Relaxed structures: SrCaTa2O6

Biaxial strain was applied to SrCaTa2O6 in the (110) plane. Positive strain is tensile. The atoms and the rest of the lattice relaxed, so that the only stress is the imposed one.

SrCaTa2O6 (I-42m), -1.5% biaxial strain in the (110) plane, relaxed in PBEsol:
{"group": "Fmm2", "cell": {"a": 7.791, "b": 7.964, "c": 7.927}, "sites": [["Ca", "4a", 0, 0, 0.0002], ["O", "8b", 0.25, 0.25, 0], ["O", "8c", 0, 0.1998, 0.2433], ["O", "8d", 0.2014, 0, 0.7569], ["Sr", "4a", 0, 0, 0.4992], ["Ta", "8b", 0.25, 0.25, 0.2501]]}

SrCaTa2O6 (I-42m), +1.5% biaxial strain in the (110) plane, relaxed in PBEsol:
{"group": "Fmm2", "cell": {"a": 7.86, "b": 8.028, "c": 8.168}, "sites": [["Ca", "4a", 0, 0, 0.0008], ["O", "8b", 0.25, 0.25, 0.4999], ["O", "8c", 0, 0.2031, 0.7554], ["O", "8d", 0.204, 0, 0.2441], ["Sr", "4a", 0, 0, 0.5007], ["Ta", "8b", 0.25, 0.25, 0.2498]]}

SrCaTa2O6 (I-42m), +3% biaxial strain in the (110) plane, relaxed in PBEsol:
{"group": "Fmm2", "cell": {"a": 7.817, "b": 8.147, "c": 8.289}, "sites": [["Ca", "4a", 0, 0, 0.0039], ["O", "8b", 0.25, 0.25, 0.4997], ["O", "8c", 0, 0.2045, 0.7543], ["O", "8d", 0.2055, 0, 0.244], ["Sr", "4a", 0, 0, 0.5011], ["Ta", "8b", 0.25, 0.25, 0.2495]]}

SrCaTa2O6 (I-42m), +3% biaxial strain in the (110) plane, other dimensions held, relaxed in PBEsol:
{"group": "Fmm2", "cell": {"a": 7.909, "b": 8.147, "c": 8.289}, "sites": [["Ca", "4a", 0, 0, 0.0084], ["O", "8b", 0.25, 0.25, 0.4993], ["O", "8c", 0, 0.2093, 0.7529], ["O", "8d", 0.2086, 0, 0.2439], ["Sr", "4a", 0, 0, 0.5011], ["Ta", "8b", 0.25, 0.25, 0.2493]]}
